Computed properties of MnPd2Sb (P4/mmm)

MnPd2Sb was modelled from MnPd2Sb (Fm-3m) by rearranging the Mn and Sb atoms into a pattern of space group P4/mmm.

Structure relaxed by PBE in our DFT code. Relaxed separately: rSCAN (VASP).

Computing times, on virtual CPUs of a shared Intel Xeon (Granite Rapids) server
Method | k-points | One run
PBE (our DFT code) | 8×8×9 | 1.7 min on 1 CPU
rSCAN (VASP) | 8×8×9 | not given
One run is the wall time to compute the 4-atom cell from scratch, at fixed geometry with those k-points, plus any analysis of its bands, orbitals and charges, which differs between methods.

A machine-learned potential finds that this structure, once disturbed, distorts and gains at least 9 meV per atom. The density of states is a broadened average over interpolated bands, and can be 20% or more from the value at the Fermi level itself. PBE: This metal's shear constants change too much with the k-mesh or smearing to give. The formation energy's elemental references include antiferromagnetic fcc Mn. The spins were started parallel.

data_MnPd2Sb
_symmetry_space_group_name_H-M 'P4/mmm'
_symmetry_Int_Tables_number 123
_cell_length_a 4.169
_cell_length_b 4.169
_cell_length_c 3.883
_cell_angle_alpha 90
_cell_angle_beta 90
_cell_angle_gamma 90
loop_
_atom_site_label
_atom_site_fract_x
_atom_site_fract_y
_atom_site_fract_z
Mn1 0 0 0
Sb1 0.5 0.5 0
Pd1 0 0.5 0.5

Formation energy (eV/atom): PBE gives −0.253, rSCAN gives −0.407
Spin moment per atom (μB): PBE gives 1.04, rSCAN gives 1.11
Volume per atom (Å³): PBE gives 16.87, rSCAN gives 16.70
Bulk modulus (GPa): PBE gives 116
Density of states within 0.4 eV of E_F (states/eV per atom): PBE gives 0.65, rSCAN gives 0.47

It has no band gap in PBE, and the states at the Fermi level are mainly Pd d and Mn d.

A sample of this composition has been made, with a cell that fits Fm-3m (quoted by Schreiner, 1982).

At 0 K, PBE finds no imaginary vibration at the zone centre. In PBE an antiparallel order lies 153 meV per Mn atom lower.